Tetragonal Al5NP4 from first principles

The starting structure is that of AlP (F-43m), with 1/5 of the P replaced by N in one ordered arrangement.

How was it computed?
VASP relaxed the cell in r2SCAN, with PBE PAW potentials (N, Al, P), a 520 eV cutoff, Gaussian smearing of 0.02 eV. A copy was also relaxed with the hybrid HSE06 (VASP) and PBEsol (VASP).

Computing times, on virtual CPUs of a shared AMD EPYC server
Method | k-points | One run
r2SCAN (VASP) | 5×5×5 | not given
PBEsol (VASP) | 5×5×5 | not given
MS2 (VASP) | 5×5×5 | not given
TASK (GPAW) | 5×5×5 | 6.5 min on 2 CPUs
DD-r2SCANH (VASP) | 3×3×3 | not given
HSE06 (VASP) | 3×3×3 | not given
One run is the wall time to compute the 10-atom cell from scratch, at fixed geometry with those k-points, plus any analysis of its bands, orbitals and charges, which differs between methods. One run of DD-r2SCANH (VASP) leaves out the run for its permittivity. Semilocal runs correct the energies, forces and stresses of HSE06 (VASP) for a coarse k-mesh, and a single run's time leaves them out.

The formation energy's elemental references include orthorhombic P. The HSE06 k-mesh is coarse, which can put its gap about 0.05 eV off.

What does the calculation predict?
Band gap (eV): r2SCAN gives 1.84, HSE06 gives 2.21, PBEsol gives 1.36
Formation energy (eV/atom): r2SCAN gives −0.836, HSE06 gives −0.796, PBEsol gives −0.681
Volume per atom (Å³): r2SCAN gives 17.89, HSE06 gives 17.85, PBEsol gives 17.88
Mean static permittivity: PBEsol gives 11.4
Bulk modulus (GPa): r2SCAN gives 107, PBEsol gives 102

In r2SCAN the gap is nearly direct; the valence edge is mainly P p; the conduction edge is mainly Al p and P s.

What is known of its stability?
At 0 K, PBEsol finds no imaginary vibration at the zone centre.

Where are the atoms?
data_Al5NP4
_symmetry_space_group_name_H-M 'I-4'
_symmetry_Int_Tables_number 82
_cell_length_a 8.264
_cell_length_b 8.264
_cell_length_c 5.239
_cell_angle_alpha 90
_cell_angle_beta 90
_cell_angle_gamma 90
loop_
_atom_site_label
_atom_site_fract_x
_atom_site_fract_y
_atom_site_fract_z
N1 0 0 0.5
Al1 0.3254 0.4139 0.2097
Al2 0.5 0 0.25
P1 0.1029 0.2901 0.002